Relaxed structures: Pb2SSe

The amount of As in Pb2SSe was varied, by putting it in place of one S atom in cells of 40 and 16 atoms. In each cell the atoms and the lattice relaxed.

Pb2SSe (P4/mmm), relaxed in BLYP (Quantum ESPRESSO):
{"group": "P4/mmm", "cell": {"a": 4.42, "c": 6.244}, "sites": [["Pb", "1a", 0, 0, 0], ["Pb", "1d", 0.5, 0.5, 0.5], ["S", "1b", 0, 0, 0.5], ["Se", "1c", 0.5, 0.5, 0]]}

As substituting for S in Pb2SSe (P4/mmm), 10% As, relaxed in PBEsol (VASP):
40
Lattice="-4.2384 -8.4762 -6.0186 4.2378 8.4762 -6.0182 8.4766 -4.2382 6.0188" pbc="T T T"
Pb 0.002 -0.002 -12.017
Pb 2.09 -2.095 -9.035
As 0.002 -0.002 -9.033
Pb 2.096 2.084 -9.035
Pb 4.242 -4.241 -6.058
Pb 0.002 -0.002 -6.064
Pb 4.241 4.237 -6.057
Se -2.113 -6.353 -6.022
Pb 0.001 -4.239 -6.037
Se 2.128 -2.126 -6.017
Se 6.353 -2.118 -6.022
Pb 4.239 -0.003 -6.036
Se 2.126 2.124 -6.017
S 0.011 -8.477 -2.999
S 4.187 -8.507 -3.001
Pb 2.122 -6.359 -3.016
Pb 6.386 -6.328 -3.016
S 0.057 -4.212 -3.001
S 4.231 -4.241 -2.999
Pb 2.098 -2.123 -3.016
Pb 6.392 -2.147 -3.016
S 0.003 -0.003 -3.009
S 8.477 0.007 -2.999
S 4.213 0.052 -3.001
Pb 2.124 2.094 -3.016
Pb 6.361 2.117 -3.016
S 4.241 4.227 -2.999
S 8.507 4.182 -3
Pb 4.241 -8.48 -0.039
Se 2.122 -6.359 0
Se 6.356 -6.366 0.002
Pb 4.242 -4.239 -0.019
Se 2.129 -2.124 -0.004
Se 6.353 -2.117 0.002
Pb 4.239 -0.002 -0.039
Pb 8.48 -0.004 -0.017
Se 6.36 2.117 0.001
Se 10.595 2.11 -0.003
Pb 6.359 -6.337 3.003
Pb 6.384 -2.121 3.003

As substituting for S in Pb2SSe (P4/mmm), 10% As, relaxed in LDA (CP2K):
40
Lattice="-4.1706 -8.3392 -5.9258 4.168 8.3391 -5.9239 8.3391 -4.1691 5.9267" pbc="T T T"
Pb 0.001 -0.003 -11.807
Pb 2.05 -2.054 -8.891
As 0.002 -0.004 -8.894
Pb 2.053 2.049 -8.891
Pb 0.002 -0.003 -5.956
Se -2.08 -6.249 -5.942
Pb 0.002 -4.172 -5.891
Pb 4.172 -4.172 -5.919
Se 2.092 -2.09 -5.937
Se 6.245 -2.082 -5.94
Pb 4.17 -0.003 -5.887
Se 2.087 2.091 -5.936
Pb 4.17 4.167 -5.918
S 4.119 -8.369 -2.985
S 0.012 -8.34 -2.989
Pb 2.085 -6.258 -2.967
Pb 6.286 -6.22 -2.965
S 4.165 -4.172 -2.989
S 0.056 -4.146 -2.989
Pb 2.064 -2.087 -2.968
Pb 6.291 -2.121 -2.966
S 0.003 -0.002 -2.979
S 4.144 0.049 -2.99
S 8.341 0.005 -2.99
Pb 2.087 2.06 -2.967
Pb 6.256 2.085 -2.967
S 8.367 4.113 -2.985
S 4.174 4.157 -2.989
Pb 4.174 -8.343 0.011
Se 2.086 -6.254 -0.016
Se 6.251 -6.262 -0.01
Pb 4.174 -4.172 0.032
Se 2.093 -2.091 -0.017
Se 6.248 -2.082 -0.01
Pb 4.171 -0.005 0.007
Pb 8.341 -0.003 0.032
Se 6.254 2.083 -0.015
Se 10.419 2.077 -0.015
Pb 6.255 -6.23 2.959
Pb 6.281 -2.084 2.96

As substituting for S in Pb2SSe (P4/mmm), 25% As, relaxed in PBEsol (VASP):
{"group": "I4/mmm", "cell": {"a": 8.486, "c": 11.986}, "sites": [["As", "2a", 0, 0, 0], ["Pb", "4d", 0, 0.5, 0.25], ["Pb", "4e", 0, 0, 0.2488], ["Pb", "8h", 0.2492, 0.2492, 0], ["S", "2b", 0, 0, 0.5], ["S", "4c", 0, 0.5, 0], ["Se", "8f", 0.25, 0.25, 0.25]]}

As substituting for S in Pb2SSe (P4/mmm), 25% As, relaxed in BLYP (Quantum ESPRESSO):
{"group": "I4/mmm", "cell": {"a": 8.839, "c": 12.513}, "sites": [["As", "2b", 0, 0, 0.5], ["Pb", "4d", 0, 0.5, 0.25], ["Pb", "4e", 0, 0, 0.2519], ["Pb", "8h", 0.2492, 0.2492, 0.5], ["S", "2a", 0, 0, 0], ["S", "4c", 0, 0.5, 0], ["Se", "8f", 0.25, 0.25, 0.25]]}

As substituting for S in Pb2SSe (P4/mmm), 25% As, relaxed in LDA (CP2K):
{"group": "I4/mmm", "cell": {"a": 8.347, "c": 11.787}, "sites": [["As", "2a", 0, 0, 0], ["Pb", "4d", 0, 0.5, 0.25], ["Pb", "4e", 0, 0, 0.2482], ["Pb", "8h", 0.2485, 0.2485, 0], ["S", "2b", 0, 0, 0.5], ["S", "4c", 0, 0.5, 0], ["Se", "8f", 0.25, 0.25, 0.25]]}
